Relaxed structures from a DFT study of Er on Si's site in SiO2 (P3221)

They can include metastable forms and reference structures, such as a clean host or a free molecule. Learned potentials proposed many of the starting structures, and made any amorphous part.

A periodic cell (ErO108Si53, charge +1), relaxed in r2SCAN:
162
Lattice="7.3794 -4.2605 -10.8317 0 8.521 -10.8317 7.3794 4.2605 10.8317" pbc="T T T"
O 5.997 4.917 -19.092
Er 8.598 4.541 -18.825
O 8.673 5.627 -17.168
O 5.72 3.587 -16.932
O 7.459 2.462 -15.449
O 7.714 6.244 -14.837
Si 8.587 1.989 -14.41
Si 11.191 6.289 -14.356
Si 6.201 6.354 -14.323
O 8.21 0.558 -13.774
O 5.704 4.916 -13.783
O 10.579 4.89 -13.827
O 8.757 3.097 -13.255
O 11.457 7.222 -13.056
O 6.144 7.44 -13.123
Si 7.148 0.003 -12.692
Si 4.778 4.231 -12.652
Si 9.66 4.288 -12.641
O 6.258 1.225 -12.147
O 3.782 5.342 -12.031
O 8.712 5.424 -12.002
O 10.602 3.718 -11.455
O 3.139 7.798 -11.461
O 7.929 -0.623 -11.434
O 5.685 3.661 -11.441
O 8.144 7.928 -11.44
O 13.342 7.98 -11.311
Si 8.717 -1.883 -10.852
Si 6.198 2.237 -10.885
Si 3.774 6.454 -10.868
Si 11.108 2.324 -10.815
Si 8.672 6.533 -10.828
O 7.637 2.436 -10.192
O 5.224 6.724 -10.239
O 10.147 6.731 -10.199
O 5.174 1.615 -9.803
O 2.844 5.851 -9.651
O 7.779 -2.436 -9.575
O 10.128 1.843 -9.63
O 7.687 6.023 -9.649
O 12.637 6.056 -9.604
Si 3.752 1.889 -9.099
Si 6.27 -2.144 -8.965
Si 8.663 2.056 -9.004
Si 6.21 6.243 -9.048
Si 11.152 6.317 -9.014
Si 1.466 5.876 -8.888
O 2.998 9.238 -8.883
O 7.992 9.191 -8.566
O 5.671 4.861 -8.418
O 8.202 0.69 -8.283
O 10.662 4.994 -8.247
O 11.25 7.566 -7.984
O 3.955 2.944 -7.895
O 8.709 3.243 -7.912
O 6.233 7.365 -7.884
O 6.381 -1.081 -7.782
Si 4.838 4.123 -7.257
O 1.614 6.649 -7.338
Si 7.168 8.56 -7.328
Si 9.671 4.3 -7.167
Si 12.222 8.585 -7.223
Si 7.276 0.092 -7.107
O 2.807 7.388 -6.811
O 13.748 5.392 -6.674
O 11.144 1.103 -6.632
O 6.239 9.666 -6.618
O 11.359 9.777 -6.603
O 6.237 1.175 -6.539
O 3.781 5.099 -6.543
O 8.731 5.414 -6.489
O 8.224 7.99 -6.246
O 3.281 -0.555 -6.069
O 5.831 3.661 -6.081
O 0.732 3.588 -5.998
O 10.576 3.582 -6.038
O 8.176 -0.402 -5.869
Si 3.555 6.372 -5.62
Si 3.816 -1.92 -5.405
Si 1.309 2.202 -5.394
Si 11.121 2.186 -5.435
Si 6.267 2.288 -5.369
Si 13.507 6.428 -5.449
Si 8.572 6.635 -5.45
Si 8.697 -1.79 -5.199
O 4.894 7.007 -4.968
O 2.774 2.447 -4.78
O 12.608 2.369 -4.829
O 7.74 2.476 -4.754
O 5.247 -1.682 -4.708
O 9.95 6.865 -4.655
O 10.163 -1.536 -4.554
O 12.365 5.874 -4.473
O 2.562 6.062 -4.42
O 7.383 6.294 -4.419
O 5.212 10.269 -4.276
O 10.147 10.331 -4.297
O 10.172 1.673 -4.23
O 5.26 1.855 -4.187
Si 5.941 6.564 -3.765
Si 8.684 10.576 -3.661
Si 8.708 1.896 -3.596
Si 13.6 1.941 -3.63
Si 3.781 2.048 -3.581
Si 11.028 6.227 -3.642
O 5.436 5.181 -3.105
O 8.133 0.519 -2.988
O 10.493 4.852 -3.006
O 8.193 9.202 -2.972
O 13.145 0.58 -2.894
O 3.311 0.675 -2.876
O 6.095 7.69 -2.595
O 13.604 3.135 -2.537
O 3.784 3.228 -2.481
O 11.304 7.3 -2.476
O 8.732 11.737 -2.53
O 8.782 2.967 -2.388
Si 4.7 4.414 -1.883
Si 2.309 0.024 -1.794
Si 7.199 0.027 -1.756
Si 9.684 4.159 -1.798
Si 7.24 8.566 -1.838
Si 12.318 -0.058 -1.666
O 6.37 1.274 -1.187
O 1.408 1.175 -1.09
O 8.725 5.223 -1.077
O 3.739 5.466 -1.139
O 11.32 1.034 -1.033
O 6.609 9.757 -0.942
O 5.78 3.809 -0.841
O 8.121 7.716 -0.797
O 10.736 3.586 -0.712
Si 6.257 2.455 -0.094
Si 11.161 2.23 0.031
Si 8.638 6.417 -0.005
Si 6.386 10.843 0.213
O 2.766 2.854 0.525
O 7.691 2.712 0.61
O 10.087 6.737 0.642
O 5.204 6.794 0.636
O 12.6 2.496 0.743
O 5.203 1.979 1.028
O 10.1 1.797 1.16
O 7.63 6 1.186
O 7.763 11.106 1.156
Si 3.717 2.102 1.64
Si 8.622 2.063 1.761
Si 6.156 6.197 1.8
O 5.603 4.799 2.365
O 10.557 4.779 2.356
O 8.145 8.776 2.365
O 3.774 3.035 2.968
O 8.728 3.055 3.035
O 6.191 7.239 3.047
Si 4.696 4.205 3.573
Si 9.672 4.235 3.597
Si 7.176 8.36 3.632
O 8.748 5.397 4.226
O 5.659 3.645 4.747
Si 6.195 2.264 5.379
O 7.664 2.504 6.004
O 7.702 5.952 6.61

A periodic cell (ErO48Si23, charge +2, net moment 1 μB), relaxed in HSE06:
72
Lattice="-4.9196 -8.521 0 -9.8392 0 0 0 0 -10.8317" pbc="T T T"
Si -10.864 -1.859 -10.569
O -7.281 -6.151 -10.258
O -12.04 -5.826 -10.217
O -7.169 -2.596 -9.957
O -4.678 -1.816 -10.048
O -4.692 -6.581 -9.656
O -9.732 -6.94 -9.635
O -2.143 -2.505 -9.627
O -9.568 -1.455 -9.514
Si -6.213 -6.246 -9.123
Si -11.184 -6.537 -9.026
Si -8.381 -2.51 -8.967
Si -3.578 -2.222 -8.952
O -9.076 -3.881 -8.586
O -12.074 -7.737 -8.466
O -6.444 -7.564 -8.168
O -6.127 -4.964 -8.169
O -3.954 -3.537 -8.098
Er -13.984 -8.203 -7.895
O -3.392 -0.978 -7.942
O -10.967 -5.484 -7.814
O -7.973 -1.727 -7.501
Si -9.897 -4.429 -7.283
Si -7.384 -8.48 -7.16
Si -4.922 -4.449 -7.215
O -6.592 -1.629 -7.106
O -4.139 -5.799 -6.66
O -10.615 -3.217 -6.516
O -1.188 -0.68 -6.411
O -8.81 -5.074 -6.302
O -8.329 -7.644 -6.199
O -5.524 -3.707 -5.939
O -13.076 -8.008 -5.801
Si -6.215 -2.294 -5.567
Si -1.191 -2.064 -5.489
Si -13.352 -6.431 -5.283
Si -8.441 -6.285 -5.325
O -2.676 -2.303 -4.953
O -11.987 -5.786 -4.798
O -7.568 -2.451 -4.769
O -6.987 -6.017 -4.715
O -5.116 -1.523 -4.657
O -10.025 -1.835 -4.273
O -9.524 -6.453 -4.158
O -4.565 -6.68 -4.124
Si -3.825 -2.127 -3.833
Si -10.974 -6.119 -3.553
Si -8.601 -2.15 -3.578
Si -6.048 -6.451 -3.491
O -4.159 -3.577 -3.187
O -6.531 -7.808 -2.806
O -11.456 -7.408 -2.741
O -8.695 -3.493 -2.699
O -8.198 -0.902 -2.661
O -10.964 -4.797 -2.63
O -3.326 -1.21 -2.607
O -6.001 -5.275 -2.413
Si -5.009 -4.116 -1.921
Si -12.362 -8.319 -1.78
Si -2.546 -0.079 -1.766
Si -9.817 -4.105 -1.723
O -5.849 -2.885 -1.334
O -8.596 -7.681 -1.091
O -13.454 -7.365 -1.052
O -10.361 -2.904 -0.811
O -9.218 -5.18 -0.726
O -4.118 -4.75 -0.726
O -6.547 -0.492 -0.62
O -1.598 -0.59 -0.533
Si -6.033 -1.914 -0.075
Si -8.751 -6.512 -0.007
Si -3.631 -6.115 -0.041

A periodic cell (ErO48Si23, charge +1), relaxed in HSE06:
72
Lattice="-4.9196 -8.521 0 -9.8392 0 0 0 0 -10.8317" pbc="T T T"
Si -6.088 -1.975 -10.829
Si -10.88 -2.018 -10.645
O -4.606 -1.768 -10.254
O -7.063 -6.055 -10.182
O -11.906 -5.643 -10.249
O -9.558 -6.795 -9.732
O -4.493 -6.582 -9.689
O -9.506 -1.723 -9.685
O -6.999 -2.601 -9.626
O -2.153 -2.486 -9.59
Si -11.041 -6.513 -9.148
Si -5.995 -6.369 -9.077
Si -3.624 -2.138 -9.034
O -11.853 -7.835 -8.874
Si -8.384 -2.646 -8.88
O -6.267 -7.823 -8.366
O -9.021 -4.026 -8.449
O -4.172 -3.385 -8.195
Er -13.679 -8.276 -8.051
O -3.513 -0.848 -8.079
O -5.875 -5.322 -7.893
O -10.904 -5.629 -7.784
Si -7.394 -8.438 -7.307
O -8.172 -1.865 -7.346
Si -9.97 -4.481 -7.18
Si -4.955 -4.258 -7.098
O -6.95 -1.188 -6.892
O -8.245 -7.312 -6.576
O -10.808 -3.219 -6.643
O -6.051 -3.456 -6.26
O -1.528 -0.729 -6.309
O -13.626 -7.434 -6.242
O -3.914 -4.866 -6.06
O -9.013 -4.934 -5.972
Si -6.309 -2.066 -5.547
Si -1.295 -2.114 -5.515
Si -8.409 -6.283 -5.338
Si -13.383 -6.226 -5.26
O -4.957 -1.481 -4.869
O -11.856 -6.056 -4.759
O -6.955 -6.05 -4.703
O -2.592 -2.541 -4.686
O -9.941 -1.795 -4.511
O -7.384 -2.193 -4.404
O -9.414 -6.824 -4.197
O -4.462 -6.459 -3.945
Si -3.866 -2.127 -3.806
Si -10.876 -6.516 -3.573
Si -5.994 -6.469 -3.475
Si -8.72 -2.111 -3.535
O -4.456 -3.469 -3.132
O -11.414 -7.872 -2.882
O -6.426 -7.905 -2.888
O -8.945 -3.546 -2.86
O -3.408 -1.147 -2.602
O -10.821 -5.336 -2.46
O -8.558 -0.961 -2.418
O -6.126 -5.367 -2.306
Si -5.171 -4.158 -1.859
Si -12.437 -8.433 -1.776
Si -2.471 -0.092 -1.812
Si -9.848 -4.269 -1.75
O -6.11 -3.062 -1.167
O -8.367 -7.541 -1.114
O -13.275 -7.221 -1.124
O -10.643 -3.15 -0.908
O -4.11 -4.703 -0.754
O -8.888 -4.985 -0.698
O -1.537 -0.711 -0.617
O -6.691 -0.621 -0.586
Si -3.484 -6.015 -0.073
Si -8.499 -6.373 -0.025

A periodic cell (ErO48Si23, charge -1), relaxed in HSE06:
72
Lattice="-4.9196 -8.521 0 -9.8392 0 0 0 0 -10.8317" pbc="T T T"
Si -13.407 -6.228 -10.806
Si -6.153 -1.986 -10.766
O -9.519 -2.042 -10.375
O -11.902 -5.946 -10.312
O -6.977 -5.946 -10.17
O -4.688 -1.72 -10.151
O -2.214 -2.539 -9.774
O -9.423 -6.699 -9.714
O -4.519 -6.625 -9.556
O -7.132 -2.557 -9.616
Si -10.941 -6.624 -9.177
Si -8.671 -2.525 -9.082
Si -3.616 -2.208 -9.055
Si -5.994 -6.366 -8.945
O -11.453 -8.062 -8.823
O -9.147 -3.999 -8.589
O -6.484 -7.759 -8.307
O -4.115 -3.535 -8.302
O -3.426 -1.047 -7.969
O -10.966 -5.654 -7.855
O -8.94 -1.562 -7.874
O -6.011 -5.205 -7.819
Si -10.021 -4.467 -7.308
Si -7.395 -8.52 -7.221
Er -7.762 -0.004 -7.219
Si -5.104 -4.052 -7.133
O -13.848 -6.955 -6.582
O -10.927 -3.31 -6.626
O -6.045 -2.86 -6.588
O -8.348 -7.472 -6.477
O -9.039 -4.986 -6.135
O -1.567 -0.759 -6.133
O -4.237 -4.525 -5.849
O -6.53 -0.457 -5.612
Si -10.912 -2.153 -5.498
Si -8.538 -6.314 -5.387
Si -3.751 -5.999 -5.366
Si -6.018 -1.896 -5.262
O -9.435 -1.895 -4.888
O -12.053 -5.966 -4.826
O -7.136 -5.987 -4.668
O -4.5 -1.823 -4.726
O -9.608 -6.805 -4.292
O -2.053 -2.576 -4.273
O -4.602 -6.493 -4.079
O -6.981 -2.577 -4.13
Si -11.073 -6.537 -3.678
Si -8.486 -2.293 -3.636
Si -3.492 -2.308 -3.589
Si -6.092 -6.412 -3.519
O -9.053 -3.651 -2.994
O -11.61 -7.856 -2.937
O -6.491 -7.857 -2.938
O -4.074 -3.631 -2.878
O -10.919 -5.43 -2.515
O -8.54 -1.114 -2.526
O -3.4 -1.145 -2.47
O -6.092 -5.307 -2.349
Si -9.991 -4.304 -1.863
Si -7.618 0 -1.804
Si -2.497 0 -1.803
Si -5.068 -4.217 -1.749
O -11.018 -3.213 -1.268
O -13.459 -7.405 -1.085
O -8.323 -7.377 -1.139
O -5.997 -3.089 -1.1
O -9.001 -4.892 -0.732
O -6.694 -0.666 -0.67
O -1.573 -0.664 -0.666
O -4.135 -4.869 -0.615
Si -11.013 -2.112 -0.094
Si -8.417 -6.214 -0.02

A periodic cell (ErO48Si23, net moment 1 μB), relaxed in HSE06:
72
Lattice="-4.9196 -8.521 0 -9.8392 0 0 0 0 -10.8317" pbc="T T T"
Si -13.435 -6.234 -10.811
Si -6.117 -1.967 -10.819
O -9.553 -2.024 -10.404
O -11.927 -5.978 -10.31
O -7.015 -5.946 -10.148
O -4.69 -1.689 -10.142
O -2.225 -2.537 -9.771
O -9.459 -6.716 -9.722
O -7.12 -2.575 -9.675
O -4.548 -6.639 -9.566
Si -10.971 -6.636 -9.171
Si -8.653 -2.647 -9.249
Si -3.629 -2.203 -9.043
Si -6.014 -6.376 -8.942
O -11.491 -8.062 -8.753
O -9.082 -3.984 -8.498
O -6.477 -7.777 -8.293
O -4.145 -3.533 -8.314
O -9.082 -1.571 -8.054
O -10.975 -5.626 -7.876
O -3.424 -1.058 -7.946
O -6.022 -5.219 -7.809
Si -10.04 -4.486 -7.256
Si -2.478 -0.002 -7.204
Si -5.118 -4.058 -7.135
Er -7.738 -0.041 -7.141
O -13.75 -6.952 -6.589
O -10.904 -3.275 -6.632
O -6.067 -2.858 -6.588
O -8.351 -7.479 -6.459
O -9.066 -5.002 -6.093
O -1.535 -0.749 -6.128
O -4.24 -4.528 -5.859
O -6.492 -0.466 -5.578
Si -10.895 -2.138 -5.474
Si -8.533 -6.33 -5.358
Si -3.719 -5.985 -5.359
Si -5.979 -1.915 -5.24
O -9.372 -1.907 -4.943
O -12.028 -5.931 -4.803
O -7.125 -5.977 -4.671
O -4.452 -1.854 -4.743
O -9.595 -6.821 -4.257
O -2.002 -2.56 -4.235
O -4.594 -6.512 -4.104
O -6.948 -2.583 -4.108
Si -11.059 -6.529 -3.653
Si -8.462 -2.299 -3.639
Si -3.463 -2.316 -3.577
Si -6.08 -6.417 -3.527
O -6.499 -7.862 -2.953
O -9.052 -3.645 -2.993
O -11.624 -7.849 -2.938
O -4.036 -3.654 -2.891
O -10.9 -5.438 -2.477
O -8.547 -1.114 -2.54
O -3.41 -1.149 -2.458
O -6.071 -5.316 -2.353
Si -9.989 -4.289 -1.855
Si -12.559 -8.509 -1.816
Si -7.443 -8.494 -1.817
Si -5.045 -4.223 -1.766
O -11.027 -3.186 -1.287
O -8.349 -7.333 -1.173
O -13.493 -7.405 -1.097
O -5.963 -3.061 -1.149
O -9.019 -4.839 -0.673
O -6.721 -0.65 -0.664
O -1.614 -0.626 -0.652
O -4.139 -4.858 -0.602
Si -1.241 -2.088 -0.122
Si -8.445 -6.208 -0.018

A periodic cell (ErO48Si23, charge +3), relaxed in HSE06:
72
Lattice="-4.9196 -8.521 0 -9.8392 0 0 0 0 -10.8317" pbc="T T T"
O -9.768 -2.033 -10.356
O -7.101 -5.786 -10.214
O -12.04 -5.889 -10.12
O -4.928 -1.723 -10.043
O -9.557 -6.726 -9.872
O -4.67 -6.698 -9.879
Si -8.835 -3.25 -9.921
O -7.324 -2.803 -9.916
O -2.394 -2.256 -9.576
Si -11.011 -6.668 -9.167
Si -6.076 -6.482 -9.164
Si -3.862 -2.151 -8.946
O -6.753 -7.861 -8.654
O -11.321 -8.104 -8.588
O -9.219 -3.947 -8.548
O -4.215 -3.548 -8.252
O -5.924 -5.547 -7.862
O -3.811 -0.954 -7.784
O -10.756 -5.857 -7.691
Si -2.522 -0.002 -7.377
Si -9.973 -4.476 -7.236
Si -4.956 -4.47 -7.178
Er -10.577 -8.074 -6.695
O -10.95 -3.368 -6.623
O -8.319 -7.425 -6.491
O -1.44 -0.751 -6.486
O -7.136 -1.294 -6.362
O -12.966 -7.725 -6.324
O -3.831 -5.219 -6.302
O -5.887 -3.559 -6.235
O -8.895 -4.906 -6.101
Si -1.254 -2.107 -5.617
O -7.744 -0.332 -5.477
Si -8.29 -6.197 -5.37
Si -13.212 -6.357 -5.305
Si -6.312 -2.379 -5.297
O -6.826 -5.983 -4.807
O -5.036 -1.49 -4.815
O -11.715 -6.128 -4.737
O -2.55 -2.289 -4.693
O -9.796 -1.953 -4.702
O -9.34 -6.77 -4.261
O -4.405 -6.729 -4.164
O -7.321 -2.694 -4.136
Si -3.823 -2.001 -3.776
Si -5.884 -6.466 -3.57
Si -10.756 -6.567 -3.479
Si -8.733 -2.176 -3.533
O -4.225 -3.41 -3.112
O -6.456 -7.842 -2.99
O -11.294 -7.942 -2.876
O -3.616 -0.852 -2.672
O -9.192 -3.414 -2.632
O -8.543 -0.873 -2.631
O -5.886 -5.322 -2.456
O -10.729 -5.477 -2.291
Si -7.546 -8.345 -1.923
Si -5.019 -4.096 -1.869
Si -12.46 -8.416 -1.836
Si -10.209 -4.11 -1.657
O -8.369 -7.04 -1.359
O -13.268 -7.131 -1.317
O -5.995 -2.97 -1.284
O -11.386 -3.185 -1.109
O -4.056 -4.67 -0.703
O -1.874 -0.569 -0.704
O -6.868 -0.628 -0.578
O -9.146 -4.506 -0.322
Si -8.501 -6.129 -0.05
Si -3.598 -6.098 -0.095
Si -6.274 -2.008 -0.029
Si -1.474 -1.962 -0.021

A periodic cell (ErO48Si23, net moment 1 μB), relaxed in HSE06:
72
Lattice="-4.9196 -8.521 0 -9.8392 0 0 0 0 -10.8317" pbc="T T T"
Si -13.431 -6.235 -10.815
Si -6.11 -1.957 -10.806
O -9.531 -2.045 -10.432
O -11.923 -5.977 -10.315
O -7.003 -5.945 -10.156
O -4.675 -1.688 -10.141
O -2.206 -2.539 -9.765
O -9.449 -6.694 -9.706
O -7.11 -2.558 -9.653
O -4.536 -6.646 -9.564
Si -10.965 -6.622 -9.168
Si -8.648 -2.635 -9.245
Si -3.613 -2.204 -9.042
Si -6.006 -6.378 -8.947
O -11.483 -8.043 -8.735
O -9.075 -3.969 -8.492
O -6.474 -7.777 -8.299
O -4.133 -3.534 -8.315
O -9.092 -1.543 -8.077
O -10.981 -5.605 -7.878
O -3.415 -1.06 -7.943
O -6.012 -5.219 -7.818
Si -10.036 -4.474 -7.255
Si -2.472 0.001 -7.206
Si -5.111 -4.058 -7.142
Er -7.758 -0.026 -7.141
O -13.801 -6.974 -6.558
O -10.898 -3.266 -6.625
O -6.064 -2.861 -6.592
O -8.345 -7.473 -6.467
O -9.06 -4.999 -6.097
O -1.535 -0.741 -6.122
O -4.232 -4.532 -5.868
O -6.517 -0.475 -5.597
Si -10.897 -2.13 -5.468
Si -8.531 -6.329 -5.362
Si -3.729 -5.989 -5.349
Si -5.992 -1.918 -5.246
O -9.38 -1.891 -4.929
O -12.027 -5.964 -4.822
O -7.124 -5.977 -4.67
O -4.466 -1.852 -4.747
O -9.594 -6.83 -4.268
O -2.014 -2.559 -4.238
O -4.594 -6.477 -4.072
O -6.955 -2.593 -4.114
Si -11.061 -6.548 -3.665
Si -8.465 -2.303 -3.636
Si -3.476 -2.316 -3.581
Si -6.089 -6.406 -3.514
O -9.068 -3.653 -3.008
O -11.622 -7.868 -2.943
O -6.5 -7.854 -2.944
O -4.049 -3.652 -2.889
O -10.909 -5.452 -2.491
O -8.537 -1.134 -2.519
O -3.416 -1.147 -2.466
O -6.096 -5.302 -2.341
Si -9.995 -4.305 -1.866
Si -12.553 -8.516 -1.81
Si -7.441 -8.503 -1.815
Si -5.057 -4.216 -1.76
O -11.036 -3.21 -1.285
O -8.35 -7.357 -1.152
O -13.487 -7.404 -1.104
O -5.963 -3.048 -1.139
O -9.015 -4.856 -0.696
O -1.602 -0.646 -0.664
O -4.149 -4.861 -0.602
O -6.713 -0.637 -0.647
Si -1.227 -2.104 -0.128
Si -8.439 -6.212 -0.017

A periodic cell (ErO48Si23, charge +1, net moment 2 μB), relaxed in HSE06:
72
Lattice="-4.9196 -8.521 0 -9.8392 0 0 0 0 -10.8317" pbc="T T T"
Si -8.543 -6.353 -10.817
Si -10.94 -1.991 -10.807
O -11.956 -5.844 -10.238
O -4.721 -1.702 -10.16
O -7.117 -6.057 -10.098
O -9.576 -1.784 -9.894
O -7.113 -2.693 -9.76
O -2.231 -2.498 -9.798
O -9.59 -6.879 -9.719
O -4.551 -6.626 -9.566
Si -11.082 -6.675 -9.125
Si -8.549 -2.771 -9.103
Si -3.63 -2.182 -9.083
Si -6.053 -6.333 -8.96
O -11.845 -8.027 -8.793
O -9.21 -4.15 -8.667
O -4.077 -3.524 -8.329
O -6.302 -7.788 -8.242
Er -13.697 -8.339 -7.96
O -3.429 -0.981 -8.029
O -10.992 -5.751 -7.78
O -5.992 -5.192 -7.838
O -8.376 -2.03 -7.601
Si -10.028 -4.572 -7.296
Si -5.02 -4.082 -7.15
Si -2.455 -0.01 -7.224
O -10.818 -3.287 -6.717
O -5.947 -2.885 -6.597
O -8.276 -7.478 -6.453
O -13.761 -7.137 -6.391
O -1.452 -0.812 -6.262
O -8.988 -5.007 -6.155
O -6.646 -0.456 -6.051
O -4.143 -4.617 -5.919
Si -10.945 -2.206 -5.516
Si -8.469 -6.307 -5.361
Si -6.026 -1.852 -5.367
Si -3.662 -6.043 -5.289
O -11.968 -5.921 -4.787
O -9.55 -1.927 -4.785
O -7.046 -5.968 -4.698
O -4.584 -1.61 -4.702
O -2.208 -2.628 -4.433
O -9.533 -6.767 -4.245
O -7.045 -2.308 -4.226
O -4.534 -6.431 -3.982
Si -10.992 -6.455 -3.624
Si -3.565 -2.276 -3.634
Si -8.52 -2.214 -3.586
Si -6.058 -6.407 -3.499
O -6.497 -7.857 -2.952
O -4.173 -3.626 -2.997
O -11.557 -7.799 -2.927
O -8.877 -3.619 -2.896
O -10.861 -5.315 -2.485
O -8.56 -1.019 -2.498
O -3.284 -1.24 -2.431
O -6.137 -5.319 -2.311
Si -12.527 -8.435 -1.807
Si -9.866 -4.264 -1.799
Si -5.112 -4.187 -1.81
Si -2.454 -0.021 -1.793
O -6.012 -2.989 -1.243
O -8.373 -7.469 -1.131
O -13.435 -7.299 -1.098
O -10.718 -3.078 -1.121
O -8.992 -4.956 -0.64
O -4.201 -4.778 -0.605
O -6.745 -0.606 -0.628
O -1.478 -0.57 -0.615
Si -3.579 -6.123 0
Si -6.137 -1.958 -0.028

A periodic cell (ErO48Si23, charge +3), relaxed in DD-RSH-CAM with forces of up to 0.18 eV/Å left:
72
Lattice="-4.9196 -8.521 0 -9.8392 0 0 0 0 -10.8317" pbc="T T T"
Si -8.576 -6.42 -10.809
O -9.674 -2.038 -10.347
O -12.021 -6.068 -10.178
O -7.166 -6.099 -10.139
O -4.678 -1.581 -10.104
O -4.651 -6.837 -10.031
O -7.086 -2.402 -9.798
O -9.59 -6.924 -9.69
O -2.268 -2.405 -9.609
Si -8.56 -2.525 -9.412
Si -5.966 -6.557 -9.213
Si -10.932 -6.306 -9.049
Si -3.682 -2.084 -8.98
O -10.546 -4.861 -8.452
O -6.337 -7.923 -8.444
O -4.328 -3.272 -8.177
O -5.752 -5.456 -8.084
O -8.838 -3.052 -8
O -11.351 -7.242 -7.856
O -3.528 -0.877 -7.861
Si -7.229 -8.474 -7.284
Si -9.885 -4.066 -7.272
Si -5.064 -4.314 -7.245
Er -10.241 -8.434 -6.635
O -13.66 -7.466 -6.609
O -8.116 -7.334 -6.549
O -10.946 -3.211 -6.486
O -3.936 -4.96 -6.291
O -6.123 -3.67 -6.27
O -8.837 -0.066 -6.279
O -9.028 -4.935 -6.249
O -6.89 -1.186 -6.244
O -1.481 -0.698 -6.175
Si -8.496 -6.185 -5.468
Si -6.358 -2.383 -5.362
Si -1.208 -2.072 -5.382
Si -3.74 -6.129 -5.296
O -4.888 -1.818 -4.875
O -9.765 -6.946 -4.772
O -12.147 -6.212 -4.719
O -9.692 -1.915 -4.591
O -4.9 -6.619 -4.394
O -7.361 -5.885 -4.448
O -2.412 -2.426 -4.432
O -7.251 -2.717 -4.109
Si -10.979 -6.66 -3.708
Si -3.813 -2.227 -3.727
Si -6.22 -6.453 -3.478
Si -8.64 -2.294 -3.457
O -11.371 -8.053 -3.086
O -4.244 -3.616 -3.076
O -6.639 -7.883 -2.948
O -9.145 -3.549 -2.653
O -10.705 -5.559 -2.632
O -3.685 -1.07 -2.642
O -8.455 -1.058 -2.478
O -5.957 -5.406 -2.328
Si -12.369 -8.501 -1.907
Si -2.668 -0.095 -1.887
Si -5.011 -4.23 -1.81
Si -10.056 -4.42 -1.715
O -13.158 -7.225 -1.393
O -8.43 -7.51 -1.121
O -5.857 -3.066 -1.129
O -11.168 -3.504 -1.018
O -1.767 -0.925 -0.865
O -4.007 -4.819 -0.727
O -6.585 -0.583 -0.713
O -9.143 -5.044 -0.566
Si -13.368 -6.234 -0.161
Si -1.359 -2.226 -0.078
Si -6.006 -1.9 -0.079

A periodic cell (ErO48Si23, charge +2, net moment 1 μB), relaxed in DD-RSH-CAM:
72
Lattice="-4.9196 -8.521 0 -9.8392 0 0 0 0 -10.8317" pbc="T T T"
Si -10.795 -2.003 -10.569
O -7.302 -6.203 -10.169
O -12.099 -5.764 -10.242
O -4.671 -1.791 -10.039
O -7.116 -2.565 -9.877
O -9.792 -6.847 -9.761
O -4.703 -6.567 -9.68
O -2.15 -2.458 -9.634
O -9.538 -1.534 -9.511
Si -11.205 -6.471 -9.105
Si -6.186 -6.234 -9.101
Si -3.562 -2.151 -8.962
Si -8.338 -2.518 -8.921
O -12.061 -7.674 -8.557
O -9.005 -3.876 -8.52
O -6.052 -4.931 -8.219
O -6.363 -7.512 -8.104
O -3.967 -3.407 -8.057
Er -13.926 -8.204 -7.966
O -3.337 -0.871 -8.034
O -10.956 -5.433 -7.91
O -7.966 -1.711 -7.477
Si -9.896 -4.442 -7.297
Si -7.334 -8.458 -7.172
Si -4.919 -4.37 -7.234
O -6.644 -1.524 -7.027
O -4.126 -5.666 -6.636
O -10.594 -3.242 -6.524
O -1.214 -0.738 -6.443
O -8.897 -5.155 -6.303
O -8.252 -7.648 -6.196
O -5.633 -3.672 -6.011
O -13.227 -7.927 -5.773
Si -6.22 -2.265 -5.553
Si -11.015 -2.092 -5.521
Si -13.474 -6.342 -5.256
Si -8.535 -6.337 -5.321
O -2.622 -2.375 -4.939
O -12.111 -5.815 -4.696
O -7.505 -2.386 -4.67
O -5.044 -1.56 -4.72
O -7.189 -5.99 -4.578
O -9.976 -1.815 -4.362
O -9.685 -6.575 -4.261
O -4.74 -6.557 -4.176
Si -3.781 -2.129 -3.863
Si -8.618 -2.104 -3.571
Si -11.038 -6.169 -3.538
Si -6.157 -6.368 -3.446
O -4.184 -3.51 -3.155
O -6.526 -7.703 -2.689
O -11.489 -7.421 -2.681
O -8.779 -3.406 -2.682
O -3.234 -1.173 -2.71
O -10.908 -4.86 -2.633
O -8.254 -0.868 -2.645
O -6.06 -5.161 -2.436
Si -5.03 -4.079 -1.92
Si -2.447 -0.161 -1.761
Si -12.393 -8.337 -1.748
Si -9.756 -4.211 -1.726
O -5.824 -2.877 -1.262
O -13.444 -7.382 -1.007
O -9.004 -5.392 -1.004
O -8.459 -7.907 -0.904
O -4.153 -4.795 -0.791
O -1.42 -0.832 -0.705
O -10.272 -3.216 -0.589
O -6.596 -0.537 -0.616
Si -3.657 -6.108 -0.06
Si -8.692 -6.597 -0.041
Si -6.025 -1.904 -0.033
